Relaxed structures: Mo2S3Se

Biaxial strain was applied to Mo2S3Se in the (0001) plane. Positive strain is tensile. Indices refer to the conventional cell of the ordered crystal (P-3m1). The atoms and the rest of the lattice relaxed, so that the only stress is the imposed one.

Mo2S3Se (P-3m1), +1% biaxial strain in the (0001) plane, relaxed in PBE+D3(BJ) (VASP):
{"group": "P-3m1", "cell": {"a": 3.211, "c": 24.402}, "sites": [["Mo", "2d", "1/3", "2/3", 0.1322], ["Mo", "2d", "1/3", "2/3", 0.6229], ["S", "2d", "1/3", "2/3", 0.3138], ["S", "2d", "1/3", "2/3", 0.4404], ["S", "2d", "1/3", "2/3", 0.8051], ["Se", "2d", "1/3", "2/3", 0.9379]]}

Mo2S3Se (P-3m1), +2% biaxial strain in the (0001) plane, relaxed in PBE+D3(BJ) (VASP):
{"group": "P-3m1", "cell": {"a": 3.243, "c": 24.319}, "sites": [["Mo", "2d", "1/3", "2/3", 0.1321], ["Mo", "2d", "1/3", "2/3", 0.6229], ["S", "2d", "1/3", "2/3", 0.314], ["S", "2d", "1/3", "2/3", 0.4402], ["S", "2d", "1/3", "2/3", 0.8054], ["Se", "2d", "1/3", "2/3", 0.9378]]}

Mo2S3Se (P-3m1), +3% biaxial strain in the (0001) plane, relaxed in PBE+D3(BJ) (VASP):
{"group": "P-3m1", "cell": {"a": 3.274, "c": 24.239}, "sites": [["Mo", "2d", "1/3", "2/3", 0.132], ["Mo", "2d", "1/3", "2/3", 0.6229], ["S", "2d", "1/3", "2/3", 0.3141], ["S", "2d", "1/3", "2/3", 0.44], ["S", "2d", "1/3", "2/3", 0.8057], ["Se", "2d", "1/3", "2/3", 0.9376]]}

Mo2S3Se (P-3m1), +3% biaxial strain in the (0001) plane, other dimensions held, relaxed in PBE+D3(BJ) (VASP):
{"group": "P-3m1", "cell": {"a": 3.274, "c": 24.494}, "sites": [["Mo", "2d", "1/3", "2/3", 0.132], ["Mo", "2d", "1/3", "2/3", 0.6229], ["S", "2d", "1/3", "2/3", 0.3147], ["S", "2d", "1/3", "2/3", 0.4394], ["S", "2d", "1/3", "2/3", 0.8063], ["Se", "2d", "1/3", "2/3", 0.9371]]}
